Crystal record: MgLaPt (P4/nmm)

The starting structure is a calculated one from the Alexandria database (agm001011791).

VASP relaxed the cell in r2SCAN, with PBE PAW potentials (Mg, La, Pt), a 450 eV cutoff, Gaussian smearing of 0.1 eV. That geometry also served for the hybrid HSE06 (VASP). A copy was also relaxed with PBEsol (VASP) and the machine-learned potential MACE-MPA-0.

Computing times, on virtual CPUs of a shared Intel Xeon server
Method | k-points | One run
r2SCAN (VASP) | 9×9×5 | 2.7 min on 2 CPUs
PBEsol (VASP) | 9×9×5 | 92 s on 1 CPU
HSE06 (VASP) | 8×8×6 | 17 min on 16 CPUs
MACE-MPA-0 | n/a | under 1 s on 1 CPU
One run is the wall time to compute the 6-atom cell from scratch, at fixed geometry with those k-points, plus any analysis of its bands, orbitals and charges, which differs between methods. HSE06 (VASP) takes its exact exchange from every second k-point along each axis.

HSE06 tends to make a metal's bands too wide and its moments too large, so a GGA is often nearer to measurement. The density of states is a broadened average over interpolated bands, and can be 20% or more from the value at the Fermi level itself.

The crystal is tetragonal (P4/nmm). Its primitive cell in POSCAR format:
MgLaPt
1.0
4.248 0 0
0 4.248 0
0 0 7.8386
Mg La Pt
2 2 2
Direct
0 0 0
0.5 0.5 0
0.5 0 0.3421
0 0.5 0.6579
0.5 0 0.7576
0 0.5 0.2424

At 0 K, PBEsol finds no imaginary vibration at the zone centre.

Formation energy (eV/atom): r2SCAN gives −0.933, PBEsol gives −0.811, MACE-MPA-0 gives −0.881
Volume per atom (Å³): r2SCAN gives 23.57, PBEsol gives 22.90, MACE-MPA-0 gives 23.65
Bulk modulus (GPa): PBEsol gives 78, MACE-MPA-0 gives 59
Density of states at E_F (states/eV per atom): r2SCAN gives 0.64, HSE06 gives 0.52, PBEsol gives 0.66
Shear modulus (GPa): PBEsol gives 17, MACE-MPA-0 gives 20
Debye temperature from elasticity (K): PBEsol gives 169, MACE-MPA-0 gives 180
Highest phonon at Γ (cm⁻¹): PBEsol gives 293, MACE-MPA-0 gives 275

It has no band gap in r2SCAN, and the states at the Fermi level are mainly La d and Pt p. It has none in HSE06 either.